Relaxed structures: Cs4IrO4

In Cs4IrO4, a fraction x of the O atoms was replaced by S. Every composition used one cell of 9 atoms with 4 of these sites, and the atoms and the lattice relaxed.

Cs4IrO4 (C2/m), spin-polarized, relaxed in PBEsol:
{"group": "C2/m", "cell": {"a": 10.326, "b": 6.639, "c": 6.662, "beta": 109.16}, "sites": [["Cs", "4i", 0.1162, 0.5, 0.8466], ["Cs", "4i", 0.1898, 0, 0.5866], ["Ir", "2a", 0, 0, 0], ["O", "8j", 0.1095, 0.2035, 0.1809]]}

Cs4IrSO3 (Cm), spin-polarized, relaxed in r2SCAN:
{"group": "Cm", "cell": {"a": 12.594, "b": 5.638, "c": 8.36, "beta": 118.28}, "sites": [["Cs", "2a", 0.0205, 0.5, 0.7656], ["Cs", "2a", 0.1608, 0, 0.5724], ["Cs", "2a", 0.2819, 0.5, 0.3331], ["Cs", "2a", 0.3593, 0, 0.0834], ["Ir", "2a", 0.0541, 0, 0.0733], ["O", "2a", 0.0986, 0, 0.8958], ["O", "2a", 0.2124, 0, 0.2749], ["O", "2a", 0.4737, 0.5, 0.206], ["S", "2a", 0.3386, 0.5, 0.7954]]}

Cs4IrS2O2 (P-1), spin-polarized, relaxed in r2SCAN:
{"group": "P-1", "cell": {"a": 6.543, "b": 6.738, "c": 6.761, "alpha": 72.71, "beta": 78.52, "gamma": 74.58}, "sites": [["Cs", "2i", 0.1407, 0.2688, 0.3459], ["Cs", "2i", 0.4824, 0.2825, 0.7693], ["Ir", "1a", 0, 0, 0], ["O", "2i", 0.027, 0.7573, 0.2071], ["S", "2i", 0.3005, 0.8299, 0.7808]]}

Cs4IrS3O (P1), spin-polarized, not the ground state, relaxed in r2SCAN:
9
Lattice="5.6996 -3.8353 0.2523 5.7695 3.957 0.4651 -1.9219 0.1595 6.4578" pbc="T T T"
Ir 5.723 -3.727 0.386
O 6.396 -2.422 1.548
Cs 4.182 -0.349 1.525
S 6.606 2.343 1.966
Cs 8.555 -0.34 2.802
Cs 0.785 0.452 4.117
S 3.326 -1.992 5.194
Cs 5.601 0.709 5.561
S 2.713 2.615 5.854

Cs4IrS4 (C2/m), spin-polarized, not the ground state, relaxed in r2SCAN:
{"group": "C2/m", "cell": {"a": 11.361, "b": 7.997, "c": 7.272, "beta": 101.24}, "sites": [["Cs", "4i", 0.1298, 0.5, 0.8443], ["Cs", "4i", 0.1762, 0, 0.6261], ["Ir", "2a", 0, 0, 0], ["S", "8j", 0.0977, 0.2042, 0.1982]]}
